Computed properties of Sb7GaN4P4 (Pm)

This crystal was built from In7GaN4P4 (Pm; itself made from InN by substitution) by replacing In by Sb.

PBEsol: plane-wave DFT (VASP), gave the structure
PET-OMat-S: machine-learned potential, relaxed for itself

Computing times, on virtual CPUs of a shared server
Method | k-points | One run
PBEsol (VASP) | 5×9×3 | 3 min on 6 CPUs
r2SCAN (VASP) | 5×9×3 | 11 min on 6 CPUs
PET-OMat-S | n/a | under 1 s on 1 CPU
One run is the wall time to compute the 16-atom cell from scratch, at fixed geometry with those k-points, plus any analysis of its bands, orbitals and charges, which differs between methods.

An atom moved by 2.0 Å as the cell relaxed, so its bonds may not be those that it was built with. The cell's proportions changed by 40% as it relaxed. The formation energy's elemental references include orthorhombic P.

The crystal is monoclinic (Pm). Its primitive cell in extended XYZ format, in Å:
16
Lattice="0.9242 0 -6.2603 0 -3.726 0 -14.1376 0 1.8644" pbc="T T T"
N -7.459 -1.863 -0.216
N -8.657 0 -1.827
N -3.569 -1.863 -4.957
N -8.535 -1.863 -4.456
P -2.052 0 0.25
P -12.855 -1.863 1.336
P -5.705 0 -3.5
P -12.05 0 -1.643
Ga -6.588 -1.863 -4.513
Sb -3.587 -1.863 -0.565
Sb 0.016 0 -1.757
Sb -9.483 -1.863 -0.807
Sb -6.573 0 -0.988
Sb -3.094 0 -3.911
Sb -13.376 -1.863 -2.826
Sb -9.49 0 -3.819

Ga has 2 N at 1.95 to 1.96 and 2 P at 2.30 Å.

Property | Method and value
Formation energy (eV/atom) | PBEsol gives 0.245, PET-OMat-S gives 0.276
Volume per atom (Å³) | PBEsol gives 20.21, PET-OMat-S gives 21.94
Bulk modulus (GPa) | PET-OMat-S gives 34

It has no band gap in PBEsol.

At 0 K, PET-OMat-S finds no imaginary vibration in a supercell of 64 atoms. In PBEsol it is unstable against its elements.